Relaxed structures from a DFT study of interstitial Fe in AlF3 (R-3c)

They can include metastable forms and reference structures, such as a clean host or a free molecule. Learned potentials proposed many of the starting structures, and made any amorphous part.

A periodic cell (Al16F48Fe, charge +3, net moment 5 μB), relaxed in HSE06:
65
Lattice="-4.884 -8.4593 0 -9.768 0 0 -4.884 -2.8198 -8.323" pbc="T T T"
Al -9.687 -11.174 -8.261
Al -17.039 -7.168 -8.262
Al -12.207 -7.049 -8.279
Al -7.324 -4.231 -8.261
Al -9.897 -2.804 -8.262
F -6.796 -5.651 -7.388
F -8.818 -3.974 -7.389
F -6.356 -3.064 -7.389
F -14.191 -9.912 -7.264
F -9.289 -9.82 -7.255
F -16.065 -8.191 -7.256
F -11.174 -8.119 -7.285
F -13.65 -7.41 -7.285
F -8.735 -7.336 -7.264
F -11.799 -5.62 -7.285
F -13.696 -3.9 -7.262
F -11.27 -3.136 -7.257
Al -14.637 -8.457 -6.218
Al -9.773 -8.449 -6.219
Al -12.212 -4.241 -6.218
F -15.636 -9.526 -5.182
F -10.81 -9.549 -5.176
F -8.346 -8.778 -5.184
F -13.223 -8.678 -5.152
F -10.287 -7.112 -5.154
F -15.072 -7.008 -5.175
F -13.108 -5.356 -5.151
F -10.739 -4.588 -5.177
F -12.639 -2.84 -5.183
F -8.357 -5.488 -5.095
F -5.717 -4.498 -5.094
F -7.891 -2.705 -5.098
Al -17.092 -9.869 -4.199
Fe -7.323 -4.229 -4.24
Al -12.254 -9.702 -4.139
Al -9.887 -5.762 -4.138
Al -14.48 -5.683 -4.137
F -6.417 -5.805 -3.183
F -9.141 -4.229 -3.181
F -6.415 -2.657 -3.181
F -6.906 -8.432 -3.134
F -11.173 -2.49 -3.133
F -3.896 -1.766 -3.136
F -11.72 -8.446 -3.045
F -13.661 -6.778 -3.046
F -8.817 -6.748 -2.99
F -11.246 -5.93 -3.048
F -4.395 -4.264 -2.989
F -8.758 -1.679 -2.991
Al -7.298 -7.067 -2.069
Al -9.794 -2.832 -2.07
Al -4.879 -2.788 -2.07
Al -12.208 -7.05 -2.015
F -5.804 -7.37 -1.116
F -10.803 -3.976 -1.118
F -5.364 -1.342 -1.118
F -13.184 -8.185 -1.009
F -10.735 -7.326 -1.01
F -7.703 -5.684 -1.02
F -12.7 -5.635 -1.011
F -5.874 -3.829 -1.021
F -8.395 -3.174 -1.021
F -8.118 -8.402 -0.944
F -3.31 -2.831 -0.949
F -10.542 -1.454 -0.945

A periodic cell (Al16F48Fe, charge +2, net moment 4 μB), relaxed in HSE06:
65
Lattice="-4.884 -8.4593 0 -9.768 0 0 -4.884 -2.8198 -8.323" pbc="T T T"
Al -19.515 -11.258 -8.313
Al -14.679 -11.27 -8.317
Al -17.09 -7.08 -8.313
Al -12.208 -7.043 -8.297
F -14.216 -9.883 -7.277
F -9.328 -9.865 -7.295
F -16.092 -8.141 -7.294
F -11.188 -8.125 -7.325
F -13.651 -7.408 -7.329
F -8.758 -7.371 -7.277
F -6.885 -5.658 -7.263
F -11.795 -5.623 -7.317
F -13.664 -3.895 -7.274
F -8.779 -3.899 -7.267
F -11.215 -3.145 -7.302
F -6.317 -3.132 -7.272
Al -14.672 -8.465 -6.274
Al -9.756 -8.475 -6.274
Al -12.205 -4.207 -6.274
Al -7.321 -4.231 -6.349
F -15.656 -9.512 -5.203
F -10.8 -9.529 -5.226
F -13.233 -8.769 -5.225
F -8.352 -8.801 -5.208
F -10.214 -7.078 -5.228
F -15.06 -7.028 -5.231
F -13.176 -5.306 -5.222
F -10.764 -4.582 -5.229
F -12.621 -2.829 -5.207
F -8.308 -5.251 -5.117
F -5.935 -4.567 -5.13
F -7.721 -2.872 -5.115
Al -17.096 -9.869 -4.199
Al -12.222 -9.747 -4.195
Al -14.533 -5.691 -4.196
Al -9.88 -5.713 -4.199
Fe -7.356 -4.238 -3.385
F -6.917 -8.461 -3.135
F -11.767 -8.45 -3.106
F -13.638 -6.747 -3.112
F -8.739 -6.655 -3.137
F -11.233 -5.975 -3.116
F -6.309 -5.978 -3.136
F -9.362 -4.24 -3.114
F -4.499 -4.245 -3.124
F -11.198 -2.467 -3.131
F -6.323 -2.501 -3.138
F -8.728 -1.79 -3.13
F -3.87 -1.76 -3.137
Al -12.212 -7.052 -2.038
Al -7.339 -7.139 -2.047
Al -9.843 -2.754 -2.035
Al -4.792 -2.795 -2.043
F -7.711 -5.592 -1.151
F -5.928 -3.867 -1.114
F -8.333 -3.191 -1.116
F -5.3 -1.406 -1.052
F -13.211 -8.14 -1.039
F -8.346 -8.136 -1.019
F -10.764 -7.369 -1.043
F -5.895 -7.388 -1.044
F -12.652 -5.638 -1.042
F -10.781 -3.884 -1.036
F -3.418 -3.154 -1.017
F -10.211 -1.38 -1.018

A periodic cell (Al16F48Fe, charge +1, net moment 3 μB), relaxed in HSE06:
65
Lattice="-4.884 -8.4593 0 -9.768 0 0 -4.884 -2.8198 -8.323" pbc="T T T"
Al -14.668 -11.27 -8.322
Al -17.095 -7.067 -8.321
Al -12.21 -7.049 -8.303
F -14.229 -9.876 -7.282
F -9.337 -9.869 -7.293
F -16.09 -8.131 -7.292
F -11.189 -8.117 -7.3
F -13.645 -7.406 -7.303
F -8.756 -7.385 -7.283
F -11.799 -5.632 -7.299
F -6.905 -5.65 -7.284
F -13.65 -3.889 -7.282
F -8.767 -3.887 -7.285
F -11.208 -3.151 -7.294
F -6.312 -3.154 -7.29
Al -14.665 -8.464 -6.264
Al -9.759 -8.469 -6.264
Al -12.207 -4.216 -6.264
Al -7.325 -4.229 -6.316
F -15.662 -9.518 -5.206
F -10.789 -9.521 -5.224
F -13.23 -8.779 -5.218
F -8.344 -8.804 -5.209
F -10.202 -7.067 -5.219
F -15.059 -7.042 -5.229
F -13.194 -5.3 -5.215
F -8.345 -5.279 -5.194
F -10.778 -4.582 -5.227
F -5.903 -4.589 -5.201
F -12.622 -2.824 -5.208
F -7.723 -2.82 -5.198
Al -17.094 -9.869 -4.183
Al -12.214 -9.788 -4.189
Al -14.58 -5.676 -4.19
Al -9.837 -5.683 -4.189
Fe -7.328 -4.228 -3.351
F -6.92 -8.471 -3.124
F -11.788 -8.437 -3.127
F -13.627 -6.724 -3.126
F -8.745 -6.683 -3.136
F -6.266 -6.05 -3.121
F -11.223 -5.989 -3.129
F -9.434 -4.244 -3.111
F -4.498 -4.232 -3.134
F -11.202 -2.463 -3.124
F -6.284 -2.398 -3.112
F -8.741 -1.78 -3.137
F -3.859 -1.759 -3.127
Al -7.333 -7.105 -2.06
Al -12.211 -7.049 -2.062
Al -9.814 -2.786 -2.058
Al -4.833 -2.797 -2.059
F -7.711 -5.637 -1.067
F -5.909 -3.857 -1.059
F -8.356 -3.187 -1.059
F -13.215 -8.126 -1.043
F -8.347 -8.125 -1.032
F -10.774 -7.379 -1.045
F -5.896 -7.403 -1.038
F -12.642 -5.64 -1.045
F -10.79 -3.878 -1.033
F -3.439 -3.164 -1.035
F -10.192 -1.394 -1.036
F -5.289 -1.403 -1.036
Al -14.637 -8.45 0.001

A periodic cell (Al16F48Fe, net moment 2 μB), relaxed in HSE06:
65
Lattice="-4.884 -8.4593 0 -9.768 0 0 -4.884 -2.8198 -8.323" pbc="T T T"
Al -12.23 -7.042 -8.3
Al -9.772 -2.825 -8.309
F -14.229 -9.856 -7.277
F -9.352 -9.84 -7.335
F -16.065 -8.09 -7.291
F -11.191 -8.111 -7.316
F -8.744 -7.384 -7.287
F -11.766 -5.614 -7.33
F -6.878 -5.624 -7.318
F -8.747 -3.879 -7.296
F -13.594 -3.821 -7.308
F -13.634 -7.341 -7.218
F -6.274 -3.157 -7.23
F -11.157 -3.15 -7.239
Al -9.776 -8.469 -6.28
Al -7.325 -4.226 -6.291
Al -14.651 -8.451 -6.239
Al -12.16 -4.222 -6.245
F -8.347 -8.826 -5.258
F -10.254 -7.077 -5.281
F -13.22 -5.296 -5.298
F -8.393 -5.315 -5.336
F -15.67 -9.515 -5.217
F -10.791 -9.543 -5.239
F -13.221 -8.806 -5.199
F -15.056 -7.047 -5.181
F -10.788 -4.669 -5.171
F -12.597 -2.831 -5.183
F -7.745 -2.832 -5.192
F -5.951 -4.624 -5.14
Al -12.202 -9.844 -4.168
Al -7.339 -9.843 -4.179
Al -14.522 -5.646 -4.184
Al -9.736 -5.844 -4.109
Fe -7.557 -4.848 -3.257
F -6.904 -8.417 -3.181
F -13.478 -6.71 -3.222
F -4.375 -4.17 -3.186
F -9.414 -4.085 -3.177
F -6.304 -2.492 -3.152
F -11.743 -8.47 -3.113
F -9.162 -7.313 -3.104
F -11.17 -5.933 -3.051
F -11.215 -2.395 -3.098
F -8.732 -1.706 -3.088
F -3.876 -1.722 -3.122
F -5.973 -5.982 -2.964
Al -12.173 -7.054 -2.072
Al -7.534 -7.087 -2.146
Al -4.865 -2.807 -2.092
Al -9.805 -2.746 -2.062
F -13.271 -8.09 -1.101
F -10.8 -3.869 -1.066
F -5.945 -3.901 -1.109
F -8.342 -8.182 -0.986
F -10.811 -7.401 -0.976
F -6.017 -7.436 -1.033
F -12.63 -5.642 -1.038
F -8.379 -3.162 -1.025
F -3.474 -3.166 -1.032
F -10.213 -1.396 -1.004
F -5.325 -1.426 -1.031
F -7.852 -5.67 -0.904
Al -4.909 -8.418 -0.028
Al -12.209 -4.23 -0.011

A periodic cell (Al16F48Fe, charge -1, net moment 3 μB), relaxed in HSE06:
65
Lattice="-4.884 -8.4593 0 -9.768 0 0 -4.884 -2.8198 -8.323" pbc="T T T"
Al -12.211 -7.025 -8.287
Al -9.785 -2.827 -8.275
F -9.367 -9.826 -7.354
F -11.779 -5.584 -7.363
F -6.822 -5.592 -7.39
F -14.24 -9.833 -7.273
F -16.048 -8.068 -7.294
F -11.179 -8.075 -7.276
F -8.719 -7.389 -7.319
F -8.743 -3.858 -7.27
F -13.588 -3.789 -7.286
F -13.635 -7.294 -7.197
F -11.167 -3.142 -7.227
F -6.292 -3.128 -7.221
Al -9.76 -8.471 -6.294
Al -7.302 -4.243 -6.268
Al -14.643 -8.423 -6.229
Al -12.141 -4.242 -6.215
F -8.281 -5.394 -5.419
F -8.313 -8.855 -5.321
F -10.216 -7.082 -5.311
F -13.226 -5.318 -5.304
F -15.65 -9.524 -5.22
F -10.778 -9.539 -5.224
F -13.201 -8.799 -5.221
F -15.069 -7.049 -5.153
F -10.797 -4.702 -5.197
F -5.872 -4.577 -5.205
F -12.586 -2.842 -5.171
F -7.728 -2.834 -5.159
Al -7.342 -9.858 -4.2
Al -12.208 -9.844 -4.157
Al -14.542 -5.6 -4.176
Al -9.627 -6.088 -3.973
F -9.406 -3.787 -3.337
F -6.912 -8.418 -3.244
F -9.364 -7.797 -3.153
F -13.491 -6.691 -3.214
F -4.298 -4.118 -3.205
F -3.89 -1.735 -3.152
F -11.769 -8.465 -3.111
F -6.331 -2.501 -3.118
F -11.156 -5.985 -3.048
F -5.949 -5.806 -2.96
Fe -7.819 -4.97 -2.973
F -11.274 -2.325 -3.035
F -8.743 -1.54 -3.043
Al -7.799 -7.206 -2.295
Al -12.19 -7.056 -2.069
Al -4.857 -2.807 -2.099
Al -9.803 -2.69 -2.089
F -13.267 -8.081 -1.081
F -6.004 -7.492 -1.078
F -10.769 -3.883 -1.111
F -5.895 -3.878 -1.076
F -8.34 -3.182 -1.095
F -10.83 -7.408 -0.952
F -12.615 -5.624 -1.046
F -3.45 -3.141 -1.042
F -5.311 -1.421 -1.024
F -8.354 -8.186 -0.942
F -10.19 -1.431 -0.943
F -7.783 -5.634 -0.821
Al -4.937 -8.404 -0.036
Al -12.177 -4.206 -0.032

A periodic cell (Al16F48Fe, charge -2, net moment 2 μB), relaxed in HSE06:
65
Lattice="-4.884 -8.4593 0 -9.768 0 0 -4.884 -2.8198 -8.323" pbc="T T T"
Al -9.814 -2.911 -8.303
F -12.348 -9.277 -8.177
F -12.056 -5.636 -7.552
F -9.489 -9.738 -7.365
F -11.314 -3.187 -7.437
F -16.117 -8.109 -7.31
F -13.77 -7.413 -7.35
F -8.691 -7.342 -7.334
F -6.879 -5.607 -7.327
F -13.708 -3.745 -7.271
F -6.37 -3.146 -7.336
F -14.432 -9.982 -7.193
F -8.825 -3.954 -7.203
F -11.093 -7.729 -7.056
Al -12.194 -4.298 -6.366
Al -14.69 -8.473 -6.268
Al -9.713 -8.35 -6.226
Al -7.323 -4.231 -6.242
F -10.812 -4.632 -5.45
F -13.18 -8.769 -5.321
F -8.275 -8.821 -5.333
F -15.036 -7.036 -5.265
F -13.209 -5.324 -5.326
F -5.803 -4.497 -5.313
F -10.752 -9.44 -5.196
F -9.949 -6.961 -5.152
F -12.567 -2.798 -5.238
F -7.704 -2.781 -5.228
F -15.656 -9.466 -5.148
F -8.178 -5.31 -5.137
Al -14.557 -5.596 -4.263
Al -12.218 -9.809 -4.213
Al -7.367 -9.817 -4.175
Al -9.383 -6.037 -3.707
F -9.524 -3.944 -3.381
F -6.114 -5.887 -3.26
F -8.861 -1.555 -3.286
F -6.984 -8.401 -3.153
F -13.508 -6.642 -3.209
F -4.345 -4.154 -3.244
F -6.354 -2.476 -3.163
F -3.948 -1.742 -3.205
F -11.811 -8.45 -3.131
F -11.094 -5.96 -3.077
F -11.332 -2.371 -3.06
F -9.252 -7.665 -3.033
Fe -7.808 -4.753 -2.405
Al -9.832 -2.675 -2.188
Al -12.159 -7.018 -2.1
Al -4.864 -2.836 -2.131
Al -7.558 -7.04 -1.835
F -8.33 -2.955 -1.391
F -5.841 -7.454 -1.228
F -13.221 -8.036 -1.055
F -12.591 -5.588 -1.087
F -5.744 -3.971 -1.129
F -10.749 -3.822 -1.079
F -3.391 -3.104 -1.103
F -5.338 -1.473 -1.063
F -10.782 -7.409 -1.016
F -10.204 -1.362 -1.046
F -8.331 -8.388 -0.924
Al -12.168 -4.18 -0.055
Al -4.93 -8.385 -0.041
Al -7.389 -4.66 -0.025

A periodic cell (Al16F48Fe, charge -3, net moment 3 μB), relaxed in HSE06:
65
Lattice="-4.884 -8.4593 0 -9.768 0 0 -4.884 -2.8198 -8.323" pbc="T T T"
Al -9.842 -2.867 -8.315
Al -12.36 -8.29 -8.224
F -11.912 -5.423 -7.541
F -9.484 -9.723 -7.369
F -6.289 -3.289 -7.361
F -11.307 -3.032 -7.377
F -14.491 -9.877 -7.261
F -12.191 -9.664 -7.255
F -16.11 -8.056 -7.316
F -13.677 -7.474 -7.256
F -8.673 -7.332 -7.347
F -6.882 -5.605 -7.35
F -13.681 -3.68 -7.304
F -11.032 -7.65 -7.216
F -8.831 -3.877 -7.232
Al -12.179 -4.249 -6.378
Al -9.748 -8.307 -6.258
Al -7.33 -4.204 -6.278
Al -14.722 -8.437 -6.231
F -13.256 -5.309 -5.392
F -10.844 -4.516 -5.361
F -8.296 -8.8 -5.346
F -8.266 -5.283 -5.305
F -5.864 -4.508 -5.267
F -15.687 -9.493 -5.184
F -10.759 -9.358 -5.175
F -13.276 -8.728 -5.188
F -15.105 -7.009 -5.241
F -9.998 -6.93 -5.18
F -12.646 -2.779 -5.247
F -7.697 -2.775 -5.23
Al -14.555 -5.555 -4.258
Al -12.22 -9.8 -4.223
Al -7.386 -9.846 -4.218
Al -9.336 -5.888 -3.81
F -9.567 -3.975 -3.387
F -13.456 -6.613 -3.272
F -4.266 -4.094 -3.33
F -8.837 -1.605 -3.27
F -6.949 -8.416 -3.221
F -6.317 -2.428 -3.215
F -3.923 -1.704 -3.197
F -11.83 -8.454 -3.111
F -9.287 -7.739 -3.05
F -11.062 -5.958 -3.089
F -6.005 -5.888 -3.141
F -11.316 -2.352 -3.079
Al -7.751 -7.151 -2.166
Al -4.861 -2.81 -2.161
Al -9.8 -2.715 -2.193
Al -12.147 -6.987 -2.137
Fe -7.684 -4.9 -2.132
F -8.341 -3.088 -1.392
F -5.717 -3.984 -1.321
F -5.956 -7.488 -1.16
F -13.254 -7.968 -1.099
F -12.59 -5.56 -1.114
F -10.757 -3.826 -1.092
F -3.384 -3.067 -1.117
F -10.139 -1.369 -1.089
F -5.331 -1.432 -1.076
F -10.801 -7.385 -1.042
F -8.342 -8.303 -0.907
Al -4.934 -8.371 -0.07
Al -12.179 -4.157 -0.077

A periodic cell (Al16F48Fe, charge +4, net moment 4 μB), relaxed in HSE06:
65
Lattice="-4.884 -8.4593 0 -9.768 0 0 -4.884 -2.8198 -8.323" pbc="T T T"
Al -17.02 -7.178 -8.271
Al -12.212 -7.055 -8.268
Al -9.901 -2.82 -8.262
Al -9.683 -11.158 -8.242
Al -7.313 -4.215 -8.242
F -6.767 -5.653 -7.406
F -8.826 -4.005 -7.4
F -6.358 -3.043 -7.375
F -14.199 -9.929 -7.258
F -16.082 -8.221 -7.272
F -11.174 -8.114 -7.265
F -13.678 -7.407 -7.313
F -8.717 -7.324 -7.264
F -11.815 -5.636 -7.257
F -11.271 -3.164 -7.263
F -9.274 -9.812 -7.245
F -13.715 -3.899 -7.244
Al -14.664 -8.454 -6.248
Al -9.756 -8.449 -6.227
Al -12.222 -4.243 -6.217
F -15.631 -9.507 -5.17
F -10.836 -9.544 -5.154
F -8.356 -8.792 -5.17
F -13.242 -8.618 -5.186
F -10.204 -7.077 -5.176
F -15.104 -6.979 -5.196
F -10.712 -4.604 -5.153
F -12.611 -2.846 -5.178
F -8.189 -5.359 -5.122
F -13.169 -5.318 -5.14
F -5.85 -4.453 -5.086
F -7.954 -2.699 -5.134
Al -17.088 -9.873 -4.198
Al -12.309 -9.633 -4.18
Fe -7.347 -4.165 -4.217
Al -9.924 -5.773 -4.1
Al -14.492 -5.732 -4.101
F -6.419 -5.797 -3.185
F -9.008 -4.218 -3.237
F -6.535 -2.856 -3.242
F -6.927 -8.437 -3.117
F -11.143 -2.492 -3.13
F -3.913 -1.818 -3.144
F -11.713 -8.465 -3.039
F -13.66 -6.824 -3.039
F -8.801 -6.709 -3.033
F -11.264 -5.933 -3.03
F -4.413 -4.289 -3.001
F -8.753 -1.656 -3.011
Al -7.299 -7.07 -2.051
Al -12.212 -7.07 -1.986
Al -9.79 -2.763 -2.023
Al -4.793 -2.84 -2.004
F -5.8 -7.366 -1.111
F -10.771 -3.978 -1.14
F -5.359 -1.375 -1.144
F -13.18 -8.204 -0.992
F -10.725 -7.343 -1.019
F -7.706 -5.683 -1.021
F -12.706 -5.634 -1.02
F -5.862 -3.836 -1.01
F -8.376 -3.154 -1.034
F -8.123 -8.411 -0.94
F -3.269 -2.848 -0.948
F -10.543 -1.431 -0.937

A periodic cell (Al16F48Fe, charge -4), relaxed in HSE06:
65
Lattice="-4.884 -8.4593 0 -9.768 0 0 -4.884 -2.8198 -8.323" pbc="T T T"
Al -7.341 -6.967 -8.257
Al -9.919 -2.85 -8.288
Al -4.833 -2.824 -8.116
F -9.612 -9.3 -7.811
F -13.697 -4.316 -7.479
F -6.981 -5.458 -7.353
F -6.514 -3.041 -7.401
F -14.423 -9.781 -7.282
F -13.681 -7.388 -7.348
F -11.734 -5.604 -7.293
F -8.801 -7.132 -7.221
F -8.873 -3.804 -7.195
F -11.305 -3.152 -7.173
F -11.329 -7.942 -7.089
F -16.125 -7.805 -7.022
F -4.442 -2.43 -6.402
Al -9.779 -8.394 -6.307
Al -7.407 -4.087 -6.262
Al -14.707 -8.354 -6.144
Al -12.392 -4.41 -5.959
F -8.361 -8.799 -5.354
F -6.017 -4.305 -5.311
F -15.699 -9.477 -5.17
F -10.849 -9.415 -5.197
F -13.251 -8.763 -5.212
F -14.969 -6.87 -5.175
F -8.317 -5.206 -5.183
F -7.863 -2.677 -5.212
F -10.073 -7.035 -5.133
F -12.654 -6.099 -5.053
F -10.706 -4.569 -5.135
Fe -4.316 -3.383 -4.753
Al -2.684 -1.665 -4.161
Al -12.26 -9.765 -4.12
Al -9.713 -5.616 -4.12
Al -14.138 -5.612 -3.954
F -6.969 -8.475 -3.191
F -11.765 -8.437 -3.069
F -13.791 -7.299 -3.088
F -8.59 -6.589 -3.13
F -9.341 -4.175 -3.086
F -6.443 -2.403 -3.115
F -8.807 -1.688 -3.094
F -10.959 -6.1 -2.98
F -6.139 -5.987 -3.016
F -11.198 -2.456 -3.014
F -4.056 -1.274 -2.882
F -13.052 -5.332 -2.529
Al -4.755 -2.933 -2.397
Al -7.221 -7.095 -2.099
Al -12.324 -6.963 -2.022
Al -9.784 -2.77 -2.03
F -5.887 -7.603 -1.103
F -10.837 -7.494 -1.064
F -5.865 -3.909 -1.071
F -8.31 -3.184 -1.094
F -3.411 -3.208 -1.096
F -8.404 -8.015 -0.974
F -7.614 -5.663 -0.978
F -10.751 -3.883 -0.967
F -10.205 -1.416 -1.001
F -13.194 -8.11 -0.853
F -5.331 -1.49 -0.9
F -12.347 -5.801 -0.522
Al -7.284 -4.167 -0.002

A periodic cell (Al16F48Fe, net moment 4 μB), relaxed in HSE06:
65
Lattice="-4.884 -8.4593 0 -9.768 0 0 -4.884 -2.8198 -8.323" pbc="T T T"
Al -7.342 -7.026 -8.283
Al -9.757 -2.816 -8.295
Al -4.883 -2.835 -8.28
F -9.345 -9.889 -7.252
F -14.247 -9.827 -7.293
F -16.097 -8.097 -7.259
F -11.207 -8.137 -7.32
F -13.651 -7.371 -7.315
F -8.793 -7.418 -7.294
F -11.763 -5.636 -7.322
F -6.92 -5.622 -7.264
F -13.607 -3.912 -7.286
F -8.756 -3.881 -7.28
F -11.192 -3.152 -7.274
F -6.31 -3.172 -7.271
Al -12.184 -4.239 -6.251
Al -9.792 -8.472 -6.245
Al -14.652 -8.428 -6.243
Al -7.334 -4.206 -6.181
F -8.546 -5.601 -5.402
F -5.54 -4.586 -5.355
F -7.889 -2.478 -5.425
F -15.656 -9.512 -5.2
F -10.774 -9.53 -5.192
F -8.35 -8.79 -5.2
F -13.226 -8.604 -5.161
F -10.359 -7.147 -5.168
F -15.077 -7.037 -5.195
F -13.041 -5.392 -5.172
F -10.769 -4.554 -5.205
F -12.622 -2.828 -5.208
Al -17.097 -9.864 -4.184
Al -12.254 -9.769 -4.203
Al -14.513 -5.658 -4.198
Al -9.854 -5.728 -4.212
Fe -7.377 -4.354 -3.705
F -11.795 -8.462 -3.074
F -6.913 -8.469 -3.118
F -13.606 -6.723 -3.095
F -8.731 -6.691 -3.122
F -6.19 -6.055 -3.059
F -11.211 -6.013 -3.098
F -9.495 -4.265 -3.08
F -4.423 -4.228 -3.111
F -11.222 -2.457 -3.113
F -6.304 -2.406 -3.129
F -8.78 -1.748 -3.129
F -3.867 -1.744 -3.13
Al -7.309 -7.1 -2.05
Al -9.814 -2.792 -2.063
Al -4.856 -2.796 -2.078
Al -12.206 -7.056 -2.029
F -7.729 -5.645 -1.065
F -5.914 -3.875 -1.087
F -8.347 -3.181 -1.078
F -13.223 -8.11 -1
F -8.34 -8.122 -1.03
F -10.769 -7.392 -1.018
F -5.899 -7.416 -1.001
F -12.611 -5.627 -1.017
F -10.802 -3.851 -1.005
F -3.462 -3.153 -1.022
F -10.183 -1.398 -1.028
F -5.291 -1.399 -1.036
Al -7.326 -4.228 -0.007

A periodic cell (Al16F48Fe, charge -2, net moment 4 μB), relaxed in HSE06:
65
Lattice="-4.884 -8.4593 0 -9.768 0 0 -4.884 -2.8198 -8.323" pbc="T T T"
F -9.393 -9.775 -7.375
F -11.809 -5.632 -7.372
F -13.574 -3.694 -7.434
F -16.053 -8.091 -7.322
F -11.196 -8.047 -7.281
F -13.646 -7.42 -7.346
F -8.714 -7.342 -7.339
F -6.865 -5.602 -7.281
F -11.104 -3.202 -7.333
F -8.77 -3.889 -7.214
F -6.301 -3.134 -7.204
F -14.297 -10.004 -6.953
Al -9.767 -8.405 -6.305
Al -12.104 -4.2 -6.322
Al -14.616 -8.42 -6.249
Al -7.354 -4.214 -6.214
F -13.298 -5.177 -5.45
F -8.305 -8.796 -5.33
F -15.011 -6.967 -5.271
F -12.575 -2.742 -5.32
F -10.762 -9.485 -5.223
F -15.642 -9.395 -5.155
F -13.156 -8.7 -5.216
F -10.101 -7.037 -5.22
F -8.303 -5.323 -5.218
F -10.864 -4.593 -5.216
F -5.909 -4.499 -5.18
F -7.732 -2.776 -5.165
Al -14.516 -5.528 -4.263
Al -17.078 -9.846 -4.237
Al -12.199 -9.806 -4.169
Al -9.38 -6.173 -3.816
F -13.337 -6.532 -3.376
F -3.859 -1.763 -3.256
F -6.885 -8.435 -3.219
F -4.321 -4.099 -3.222
F -8.793 -1.549 -3.165
F -11.8 -8.432 -3.114
F -5.911 -5.915 -3.091
F -9.266 -3.936 -3.15
F -6.306 -2.451 -3.131
F -11.217 -2.415 -3.148
F -9.32 -7.872 -3.021
F -10.962 -5.994 -2.976
Fe -7.602 -5.07 -2.438
Al -12.196 -6.991 -2.106
Al -4.791 -2.732 -2.104
Al -9.772 -2.648 -2.092
Al -7.778 -7.44 -2.026
F -13.5 -7.909 -1.268
F -12.605 -5.533 -1.114
F -3.325 -3.063 -1.097
F -10.338 -1.288 -1.081
F -5.329 -1.347 -1.104
F -3.192 -0.445 -1.053
F -6.178 -7.36 -0.956
F -10.717 -3.802 -1.042
F -5.637 -3.781 -0.998
F -8.386 -2.749 -0.998
F -11.08 -7.5 -0.88
F -8.884 -6.862 -0.745
Al -4.995 -8.358 -0.062
Al -7.339 -4.195 -0.136
Al -9.662 -8.396 -0.033
Al -12.156 -4.163 -0.036

A periodic cell (Al16F48Fe, charge -3, net moment 1 μB), relaxed in HSE06:
65
Lattice="-4.884 -8.4593 0 -9.768 0 0 -4.884 -2.8198 -8.323" pbc="T T T"
Al -9.804 -11.2 -8.316
F -12.114 -9.483 -7.568
F -12.043 -5.433 -7.546
F -9.493 -9.688 -7.382
F -16.071 -8.074 -7.356
F -6.824 -5.595 -7.372
F -11.263 -3.077 -7.433
F -13.665 -7.441 -7.326
F -8.632 -7.33 -7.335
F -8.772 -3.892 -7.274
F -6.32 -3.225 -7.34
F -14.426 -9.913 -7.239
F -11.007 -7.527 -7.173
F -13.696 -3.651 -7.196
Al -12.145 -4.239 -6.355
Al -14.67 -8.44 -6.281
Al -9.742 -8.294 -6.269
Al -7.321 -4.237 -6.246
F -8.304 -8.819 -5.361
F -10.773 -4.504 -5.417
F -13.23 -8.738 -5.253
F -15.044 -6.991 -5.306
F -13.188 -5.285 -5.27
F -5.787 -4.473 -5.281
F -7.689 -2.755 -5.256
F -15.678 -9.424 -5.18
F -10.79 -9.349 -5.224
F -9.94 -6.895 -5.217
F -8.104 -5.33 -5.212
F -12.564 -2.769 -5.24
Al -14.583 -5.586 -4.253
Al -12.218 -9.809 -4.224
Al -7.385 -9.819 -4.208
Al -9.471 -6.371 -3.586
F -9.485 -3.92 -3.355
F -8.853 -1.558 -3.269
F -7.022 -8.37 -3.216
F -9.562 -8.029 -3.186
F -13.591 -6.671 -3.179
F -11.207 -6.026 -3.154
F -6.145 -5.99 -3.238
F -4.373 -4.191 -3.217
F -6.325 -2.429 -3.193
F -3.899 -1.834 -3.219
F -11.937 -8.471 -3.09
F -11.287 -2.288 -3.063
Al -9.793 -2.657 -2.198
Al -12.217 -7.024 -2.094
Al -7.374 -6.975 -2.05
Fe -8.339 -4.962 -2.133
Al -4.893 -2.84 -2.12
F -8.336 -3.102 -1.385
F -5.829 -7.466 -1.209
F -5.732 -3.961 -1.152
F -10.8 -7.362 -1.052
F -12.604 -5.569 -1.103
F -10.752 -3.824 -1.131
F -3.38 -3.086 -1.111
F -5.284 -1.415 -1.093
F -8.298 -8.211 -0.988
F -13.225 -8.015 -1
F -10.12 -1.363 -1.028
Al -12.156 -4.153 -0.079
Al -7.37 -5.144 -0.042
Al -4.886 -0.02 -0.035
